Relaxed structures: SnSi2

Films of SnSi2 with (010) faces were cut to different thicknesses. Hydrogen caps every broken bond. The in-plane lattice was held at the bulk's, and all atoms relaxed.

The (010) surface of SnSi2 (Imm2), 6.2 Å film, hydrogen-capped, relaxed in PBE (GPAW):
10
Lattice="5.8705 0 0 0 4.1365 0 0 0 20.0605" pbc="T T F"
H 3.815 0 6.505
H 0.54 2.068 6.896
Sn 2.957 0 8.01
Si 1.421 2.068 8.118
Si 4.612 0 10.03
Si 0.038 2.068 10.03
Si 1.421 2.068 11.942
Sn 2.957 0 12.05
H 0.54 2.068 13.164
H 3.815 0 13.555

The (010) surface of SnSi2 (Imm2), 12.4 Å film, hydrogen-capped, relaxed in PBE (GPAW):
16
Lattice="5.8705 0 0 0 4.1365 0 0 0 26.2666" pbc="T T F"
H 3.796 0 6.495
H 0.527 2.068 6.904
Sn 2.946 0 8.006
Si 1.412 2.068 8.124
Si 4.605 0 10.023
Si 0.028 2.068 10.039
Si 1.392 2.068 11.972
Sn 2.958 0 12.066
Sn 0.023 2.068 14.201
Si 4.327 0 14.295
Si 2.963 0 16.227
Si 1.67 2.068 16.243
Si 4.347 0 18.142
Sn 0.011 2.068 18.26
H 3.462 0 19.363
H 0.861 2.068 19.771

The (010) surface of SnSi2 (Imm2), 18.6 Å film, hydrogen-capped, relaxed in PBE (GPAW):
22
Lattice="5.8705 0 0 0 4.1365 0 0 0 32.4727" pbc="T T F"
H 3.792 0 6.497
H 0.522 2.068 6.9
Sn 2.94 0 8.007
Si 1.406 2.068 8.122
Si 4.599 0 10.024
Si 0.022 2.068 10.037
Si 1.386 2.068 11.969
Sn 2.952 0 12.068
Sn 0.016 2.068 14.198
Si 4.321 0 14.301
Si 2.955 0 16.236
Si 1.667 2.068 16.236
Si 4.321 0 18.172
Sn 0.016 2.068 18.274
Sn 2.952 0 20.405
Si 1.386 2.068 20.504
Si 4.599 0 22.449
Si 0.022 2.068 22.436
Si 1.406 2.068 24.351
Sn 2.94 0 24.466
H 0.522 2.068 25.573
H 3.792 0 25.976
